Relaxed structures: CaSnN2

One point defect at a time was put into CaSnN2: N vacancy; Ca interstitial; Sn interstitial. The perfect cell has 32 atoms. Its lattice was held, and the atoms relaxed.

CaSnN2 (I-42d), relaxed in r2SCAN:
{"group": "I-42d", "cell": {"a": 5.647, "c": 7.919}, "sites": [["Ca", "4a", 0, 0, 0], ["N", "8d", 0.2036, 0.25, 0.625], ["Sn", "4b", 0, 0, 0.5]]}

A neutral N vacancy in CaSnN2 (I-42d), 32-atom cell, relaxed in r2SCAN:
{"group": "C2", "cell": {"a": 11.294, "b": 11.294, "c": 9.726, "beta": 125.49}, "sites": [["Ca", "4c", 0.1849, 0.8115, 0.62], ["Ca", "4c", 0.1855, 0.3115, 0.6205], ["Ca", "4c", 0.1866, 0.0639, 0.1232], ["Ca", "4c", 0.1972, 0.5643, 0.1357], ["N", "2a", 0, 0.9144, 0], ["N", "2b", 0, 0.1614, 0.5], ["N", "2b", 0, 0.6663, 0.5], ["N", "4c", 0.1, 0.6844, 0.2478], ["N", "4c", 0.1009, 0.1901, 0.2493], ["N", "4c", 0.1009, 0.4368, 0.7397], ["N", "4c", 0.1017, 0.9347, 0.7505], ["N", "4c", 0.2484, 0.2088, 0.9893], ["N", "4c", 0.2492, 0.9611, 0.5023], ["Sn", "4c", 0.0617, 0.0627, 0.372], ["Sn", "4c", 0.0626, 0.5617, 0.3779], ["Sn", "4c", 0.0637, 0.8103, 0.878], ["Sn", "4c", 0.0651, 0.3193, 0.8825]]}

A neutral N vacancy in CaSnN2 (I-42d), 32-atom cell, relaxed in PBEsol:
{"group": "C2", "cell": {"a": 11.284, "b": 11.284, "c": 9.641, "beta": 125.82}, "sites": [["Ca", "4c", 0.1849, 0.8119, 0.6194], ["Ca", "4c", 0.1865, 0.0641, 0.1235], ["Ca", "4c", 0.1869, 0.3112, 0.6246], ["Ca", "4c", 0.1952, 0.5639, 0.1315], ["N", "2a", 0, 0.9156, 0], ["N", "2b", 0, 0.1633, 0.5], ["N", "2b", 0, 0.6677, 0.5], ["N", "4c", 0.1004, 0.6834, 0.2458], ["N", "4c", 0.1026, 0.1902, 0.2493], ["N", "4c", 0.1028, 0.4377, 0.7428], ["N", "4c", 0.1038, 0.9349, 0.751], ["N", "4c", 0.2475, 0.2079, 0.9885], ["N", "4c", 0.2486, 0.9595, 0.4999], ["Sn", "4c", 0.0612, 0.063, 0.3715], ["Sn", "4c", 0.0631, 0.5615, 0.3783], ["Sn", "4c", 0.0641, 0.8103, 0.8782], ["Sn", "4c", 0.0644, 0.3193, 0.8836]]}

A neutral Ca interstitial in CaSnN2 (I-42d), 32-atom cell, relaxed in r2SCAN:
33
Lattice="5.6468 5.6468 0 -5.6468 5.6468 0 0 5.6468 7.9189" pbc="T T T"
Ca 0.007 11.06 0.18
N 3.822 6.939 0.389
N 1.616 4.414 0.51
Ca -0.057 6.177 0.73
Ca -0.211 3.065 0.984
N 1.718 9.78 1.222
N -1.94 7.408 1.529
Sn 2.811 5.635 1.662
Sn -2.874 5.656 2.204
N -1.187 4.517 2.562
N 1.363 6.719 2.65
Ca 0.099 8.747 2.722
N -1.422 10.448 2.887
Sn -0.194 12.264 3.093
Ca 2.965 8.44 3.578
Sn 0.091 5.53 3.798
Ca -2.812 8.407 3.796
N 1.721 11.925 3.882
N -1.099 6.92 4.759
N 1.27 9.213 4.811
N -4.452 9.847 4.912
N -1.217 12.736 4.895
Ca 0.271 11.009 5.665
Ca -2.883 11.325 5.804
Sn -0.079 14.16 5.84
Sn 0.067 8.089 5.937
Ca 3.012 11.355 6.061
N -1.385 9.579 6.811
N 1.195 12.96 6.911
N 4.26 9.571 6.962
N 1.363 7.109 7.258
Sn 2.64 14.175 7.756
Sn 2.816 8.458 7.902

A neutral Ca interstitial in CaSnN2 (I-42d), 32-atom cell, relaxed in PBEsol:
33
Lattice="5.6419 5.6419 0 -5.6419 5.6419 0 0 5.6419 7.8173" pbc="T T T"
Ca 0.015 11.058 0.156
N 3.843 6.939 0.383
N 1.598 4.42 0.466
Ca -0.066 6.167 0.727
Ca -0.198 3.061 0.978
N 1.699 9.78 1.212
N -1.929 7.409 1.516
Sn 2.805 5.626 1.632
Sn -2.877 5.657 2.184
N -1.19 4.497 2.528
N 1.359 6.725 2.614
Ca 0.091 8.74 2.672
N -1.442 10.415 2.87
Sn -0.199 12.23 3.045
Ca 2.96 8.425 3.535
Ca -2.805 8.402 3.748
Sn 0.092 5.523 3.759
N 1.718 11.932 3.864
N -1.116 6.918 4.688
N 1.263 9.223 4.726
N -1.228 12.713 4.841
N -4.428 9.833 4.857
Ca 0.274 10.993 5.616
Ca -2.868 11.302 5.731
Sn -0.072 14.138 5.764
Sn 0.067 8.086 5.853
Ca 3.005 11.355 5.984
N -1.375 9.581 6.734
N 1.197 12.934 6.841
N 4.258 9.583 6.859
N 1.372 7.091 7.157
Sn 2.642 14.168 7.662
Sn 2.817 8.453 7.783

A neutral Sn interstitial in CaSnN2 (I-42d), 32-atom cell, relaxed in r2SCAN:
33
Lattice="5.6468 5.6468 0 -5.6468 5.6468 0 0 5.6468 7.9189" pbc="T T T"
Sn -2.718 8.488 0.151
N 4.022 7.094 0.513
Ca -0.044 10.73 0.546
N 1.768 4.425 0.839
Ca 0.204 6.365 0.813
N 1.749 9.59 1.447
N -1.633 7.504 1.569
Sn -2.87 5.808 1.748
Ca 0.117 2.927 1.775
Sn 2.915 5.776 1.889
N -1.299 4.639 2.484
N -1.261 10.376 2.736
N -4.225 6.927 2.811
N 1.506 6.755 3.036
Ca 0.012 8.554 3.056
Ca 2.872 8.803 3.653
Sn -0.075 5.525 3.831
Sn 0.046 11.543 3.84
Ca -2.809 8.431 4.031
N -1.269 12.902 4.631
N -4.626 9.754 4.69
N 1.053 10.027 4.849
N -1.096 6.861 4.983
Ca -3.045 11.46 5.486
Sn -0.107 14.114 5.814
N -2.201 9.468 6.115
Ca 2.717 11.288 6.251
Sn -0.288 10.203 6.585
Sn -0.12 7.543 6.678
N 4.192 9.577 6.876
N 1.233 13.027 6.907
N -3.93 12.419 7.537
Sn -3.017 8.609 7.768

A neutral Sn interstitial in CaSnN2 (I-42d), 32-atom cell, relaxed in PBEsol:
33
Lattice="5.6419 5.6419 0 -5.6419 5.6419 0 0 5.6419 7.8173" pbc="T T T"
Sn -2.717 8.489 0.146
N 4.033 7.091 0.526
Ca -0.047 10.725 0.538
N 1.739 4.436 0.799
Ca 0.204 6.391 0.824
N 1.723 9.569 1.446
N -1.63 7.513 1.576
Sn -2.876 5.804 1.699
Ca 0.114 2.925 1.752
Sn 2.907 5.77 1.866
N -1.307 4.621 2.429
N -1.269 10.339 2.701
N -4.225 6.931 2.771
N 1.502 6.758 3.013
Ca 0.014 8.547 3.051
Ca 2.87 8.794 3.607
Sn -0.086 5.514 3.782
Sn 0.047 11.522 3.789
Ca -2.803 8.417 3.956
N -4.601 9.744 4.625
N -1.282 12.88 4.569
N 1.068 10.009 4.802
N -1.117 6.866 4.905
Ca -3.036 11.437 5.409
Sn -0.101 14.096 5.736
N -2.179 9.45 6.025
Ca 2.721 11.282 6.158
Sn -0.28 10.225 6.531
Sn -0.117 7.553 6.582
N 4.193 9.588 6.776
N 1.239 12.989 6.813
N -3.907 12.396 7.443
Sn -3.01 8.594 7.676
